Relaxed structures: PdNi4

In PdNi4, the spins of the Ni atoms were started parallel, alternating in sign from one plane of Ni to the next, or absent. Indices refer to the conventional cell of the ordered crystal (R-3m). On the cubic axes of the simpler crystal in which Ni and Pd aren't told apart, (11-20) is of the type {110}. The atoms, the lattice and the sizes of the moments relaxed in each state.

PdNi4 (R-3m), spins ferromagnetic, relaxed in PBEsol (Quantum ESPRESSO):
{"group": "R-3m", "cell": {"a": 2.547, "c": 30.469}, "sites": [["Ni", "6c", 0, 0, 0.1987], ["Ni", "6c", 0, 0, 0.4045], ["Pd", "3a", 0, 0, 0]]}

PdNi4 (R-3m), no spin, relaxed in PBEsol (Quantum ESPRESSO) (doubtful):
{"group": "R-3m", "cell": {"a": 2.546, "c": 30.284}, "sites": [["Ni", "6c", 0, 0, 0.1985], ["Ni", "6c", 0, 0, 0.4047], ["Pd", "3a", 0, 0, 0]]}
